Zr4CoPt3Si4 (Pm)

Zr4CoPt3Si4 was built from Zr4RuPt3Si4 (Pm; itself made from ZrPtSi by substitution) by replacing Ru by Co.

Method
The geometry is from PBE (VASP, 450 eV cutoff) under symmetry constraints. Single-point runs followed with r2SCAN (VASP). Values from the machine-learned potential SevenNet-l3i5 follow a separate relaxation.

Computing times, on virtual CPUs of a shared server
Method | k-points | One run
PBE (VASP) | 5×8×4 | 3.2 min on 2 CPUs
r2SCAN (VASP) | 5×8×4 | 5 min on 6 CPUs
SevenNet-l3i5 | n/a | under 1 s on 1 CPU
One run is the wall time to compute the 12-atom cell from scratch, at fixed geometry with those k-points, plus any analysis of its bands, orbitals and charges, which differs between methods.

The density of states is a broadened average over interpolated bands, and can be 20% or more from the value at the Fermi level itself. The properties listed below are for a state with no moment on Co.

Properties
Formation energy (eV/atom): PBE gives −1.095, SevenNet-l3i5 gives −1.092
Volume per atom (Å³): PBE gives 16.13, SevenNet-l3i5 gives 16.21
Bulk modulus (GPa): SevenNet-l3i5 gives 178
Density of states within 0.4 eV of E_F (states/eV per atom): PBE gives 0.45, r2SCAN gives 0.40

It has no band gap in PBE, and the states at the Fermi level are mainly Zr d, Co d and Pt d.

Stability
At 0 K, SevenNet-l3i5 finds no imaginary vibration in a supercell of 48 atoms.

Structure
The crystal is monoclinic (Pm). Its primitive cell in extended XYZ format, in Å:
12
Lattice="0 -0.0423 6.6062 3.8932 0 0 0 7.5258 -0.0104" pbc="T T T"
Si 1.947 6.473 4.856
Si 1.947 4.654 1.48
Si 0 2.952 5.104
Si 0 0.901 1.748
Zr 0 6.131 0.113
Zr 0 5.091 3.448
Zr 1.947 2.427 3.183
Zr 1.947 1.306 6.413
Co 1.947 4.174 5.672
Pt 1.947 7.035 2.307
Pt 0 3.273 0.955
Pt 0 0.483 4.295